Trigonal Rb2MgNiF6 from first principles

The starting structure is that of Cs4CaMg3F12 (R-3m), with the Mg on one of its sites replaced by Ni, Cs replaced by Rb, and Ca replaced by Mg.

VASP relaxed the atoms and the lattice in PBE+U, with PBE PAW potentials (F, Mg, Ni_pv, Rb_sv), a 520 eV cutoff, Gaussian smearing of 0.05 eV, U = 6.2 eV on Ni d and 4×4×4 k-points along the computed cell's own vectors. r2SCAN was run once at that geometry, with no U, from the same starting spins. The spins are collinear and spin–orbit coupling is left out, so no moment has an orbital part. An atom's moment is the part within a sphere round it, so the atoms' moments needn't add up to the cell's. In a test, such moments on V to Ni lay typically 0.2 to 0.4 μB from measured ordered moments. In a test, a search of spin orders like the one below ended with antiparallel spins for three in four known antiferromagnets, and with parallel ones for seven in eight ferromagnets.

Computing times, on virtual CPUs of a shared server
Method | k-points | Work | Runs | Total CPU time
PBE+U (VASP) | 4×4×4 | 1 cell of 20 atoms, relaxed | 3 | 67 min
r2SCAN (VASP) | 4×4×4 | 1 cell of 20 atoms, fixed geometry | 1 | 77 min
A total includes any relaxation, mostly from another method's geometry, and further runs for band edges, spin states, other properties or references, whose cells and meshes can differ.

The PBE+U formation energy is against the pure elements, each relaxed by the same method but with no U on Ni. It includes the fitted corrections of Wang et al. (2021) that the Materials Project uses: −0.462 eV for each F and −2.541 eV for each Ni. In a test on known compounds, such values lay typically 0.05 eV per atom from measured enthalpies, and over 0.18 in one case of ten. It doesn't show whether the crystal is stable against other compounds.

Property | Method and value
Net spin moment of the 20-atom cell | PBE+U gives 4.00 μB, r2SCAN gives 4.00 μB
Formation energy | PBE+U gives −3.083 eV/atom
Volume | PBE+U gives 15.04 Å³ per atom

In PBE+U the state given has parallel spins, and a gap at the computed k-points. Its spins started with sizes of 3 μB on Ni. The crystal was first relaxed from a start with parallel spins, and one other pattern of signs was then tried at that geometry. The first state is the one given. The other had antiparallel spins that cancel, and lay within 1 meV per atom of Ni of it, above or below. So small a difference leaves the true order open. The relaxation kept the symmetry of the atoms and their starting spins. Any distortions of under 0.02 Å were then averaged out.

The crystal is trigonal, R-3m (No. 166, hexagonal axes), with a = 5.961 Å, c = 29.324 Å. These and the sites are of the conventional cell, and the computed one has 20 atoms.

Element | Site | Position | Spin moment in PBE+U (μB) | Spin moment in r2SCAN (μB)
F | 18h | 0.1643, 0.3286, 0.0390 | 0.02 | 0.03
F | 18h | 0.0384, 0.5192, 0.1226 | 0.02 | 0.04
Mg | 3b | 0, 0, 1/2 | 0.00 | 0.00
Mg | 3a | 0, 0, 0 | 0.01 | 0.01
Ni | 6c | 0, 0, 0.4077 | 1.84 | 1.76
Rb | 6c | 0, 0, 0.1281 | 0.00 | 0.00
Rb | 6c | 0, 0, 0.2855 | 0.00 | 0.00